Trigonal Ta3Fe8Al from first principles

The starting structure is Materials Project mp-1218090.

Method
VASP relaxed the atoms and the lattice in PBE, with PBE PAW potentials (Al, Fe_pv, Ta_pv), a 520 eV cutoff, Gaussian smearing of 0.1 eV and 7×7×2 k-points along the computed cell's own vectors. The spins are collinear and spin–orbit coupling is left out, so no moment has an orbital part. An atom's moment is the part within a sphere round it, so the atoms' moments needn't add up to the cell's. In a test, such moments on V to Ni lay typically 0.2 to 0.4 μB from measured ordered moments. In a test, a search of spin orders like the one below ended with antiparallel spins for three in four known antiferromagnets, and with parallel ones for seven in eight ferromagnets.

Computing times, on virtual CPUs of a shared Intel Xeon server
Method | k-points | Work | Runs | Total CPU time
PBE (VASP) | 7×7×2 | 1 cell of 24 atoms, relaxed | 9 | 15 h
A total includes any relaxation, mostly from another method's geometry, and further runs for band edges, spin states, other properties or references, whose cells and meshes can differ.

The PBE formation energy is against the pure elements, each relaxed by the same method, and has no fitted corrections. In a test on known compounds, such values lay typically 0.05 eV per atom from measured enthalpies, and over 0.18 in one case of ten. It doesn't show whether the crystal is stable against other compounds.

Structure
The crystal is trigonal (P3m1). Its 24-atom cell in fractional coordinates:
a, b, c = 4.767, 4.767, 15.63 Å; α, β, γ = 90°, 90°, 120°
Al 0.3333 0.6667 0.2798
Al 0.3333 0.6667 0.7798
Fe 0.6667 0.3333 0.2504
Fe 0.6667 0.3333 0.0029
Fe 0.8361 0.6722 0.3744
Fe 0.8361 0.1639 0.3744
Fe 0.3278 0.1639 0.3744
Fe 0.4967 0.9934 0.1256
Fe 0.4967 0.5033 0.1256
Fe 0.0066 0.5033 0.1256
Fe 0.6667 0.3333 0.7504
Fe 0.6667 0.3333 0.5029
Fe 0.8361 0.6722 0.8744
Fe 0.8361 0.1639 0.8744
Fe 0.3278 0.1639 0.8744
Fe 0.4967 0.9934 0.6256
Fe 0.4967 0.5033 0.6256
Fe 0.0066 0.5033 0.6256
Ta 0 0 0.2203
Ta 0 0 0.0322
Ta 0.3333 0.6667 0.4644
Ta 0 0 0.7203
Ta 0 0 0.5322
Ta 0.3333 0.6667 0.9644

Spin moments in μB, in the same order of atoms:
PBE: −0.02 0.02 1.46 −1.34 1.64 1.64 1.64 1.42 1.42 1.42 −1.46 1.34 −1.64 −1.64 −1.64 −1.42 −1.42 −1.42 −0.29 −0.06 −0.18 0.29 0.06 0.18

Results
Net spin moment of the 24-atom cell: PBE gives 0.00 μB
Formation energy: PBE gives −0.235 eV/atom
Volume: PBE gives 12.82 Å³ per atom

In PBE the state given has antiparallel spins that cancel, and no gap or one of under 0.1 eV. Its spins started with sizes of 3 μB on Fe. The cell was doubled to hold this order. The crystal was first relaxed from a start with parallel spins, and two other patterns of signs were then tried at that geometry. The lower lay 4 meV per atom of Fe below the first state, so it was relaxed in its turn and is the one given. The first had parallel spins, with a net moment of 19.22 μB for this cell. So small a difference leaves the true order open. The relaxation kept the symmetry of the atoms and their starting spins. Any distortions of under 0.02 Å were then averaged out.